Computed properties of MgCu2TiO4 (I-4)

This crystal was derived from MgAg2TiS4 (I-4) by replacing Ag by Cu, then replacing S by O.

VASP relaxed the cell in HSE06, with PBE PAW potentials (O, Mg, Ti_sv, Cu), a 520 eV cutoff, Gaussian smearing of 0.02 eV, 25% exact exchange screened at 0.2 1/Å, and energies, forces and stresses corrected to twice the k-points along each axis by r2SCAN's change. That geometry also served for TASK (VASP). A copy was also relaxed with r2SCAN (VASP) and the machine-learned potential MACE-MPA-0.

Computing times, on virtual CPUs of a shared Intel Xeon server
Method | k-points | One run
HSE06 (VASP) | 4×4×4 | 9.2 min on 16 CPUs
r2SCAN (VASP) | 7×7×7 | 2.7 min on 4 CPUs
TASK (VASP) | 7×7×7 | 20 min on 1 CPU
HSEsol (VASP) | 4×4×4 | 5.3 min on 16 CPUs
MACE-MPA-0 | n/a | under 1 s on 1 CPU
One run is the wall time to compute the 8-atom cell from scratch, at fixed geometry with those k-points, plus any analysis of its bands, orbitals and charges, which differs between methods. Semilocal runs correct the energies, forces and stresses of HSE06 (VASP) for a coarse k-mesh, and a single run's time leaves them out.

A machine-learned potential finds that this structure, once disturbed, distorts and gains at least 5 meV per atom. TASK is a meta-GGA for band gaps, whose exchange depends strongly on the kinetic energy density, with LDA correlation. The HSE06 k-mesh is coarse, which can put its gap about 0.05 eV off.

Property | Method and value
Band gap (eV) | HSE06 gives 1.96, r2SCAN gives 0.57, TASK gives 1.09
Formation energy (eV/atom) | HSE06 gives −2.009, r2SCAN gives −2.069, MACE-MPA-0 gives −1.959
Volume per atom (Å³) | HSE06 gives 12.11, r2SCAN gives 11.91, MACE-MPA-0 gives 12.55
Bulk modulus (GPa) | MACE-MPA-0 gives 108
Harmonic-mean electron mass (m_e) | HSE06 gives 0.537, r2SCAN gives 0.518
Harmonic-mean hole mass (m_e) | HSE06 gives 3.34, r2SCAN gives 3.64

In HSE06 the gap is indirect; the conduction edge is mainly Cu s and O s.

At 0 K, MACE-MPA-0 finds no imaginary vibration in a supercell of 64 atoms.

Tetragonal, I-4 (No. 82), with a = 4.602 Å, c = 9.151 Å
Mg 2b (0, 0, 1/2)
O 8g (0.210, 0.262, 0.369)
Ti 2c (0, 1/2, 1/4)
Cu 2a (0, 0, 0), 2d (1/2, 0, 1/4)

Mg has 4 O at 1.95 Å; Ti has 4 O at 1.82 Å; Cu has 4 O at 2.10 Å.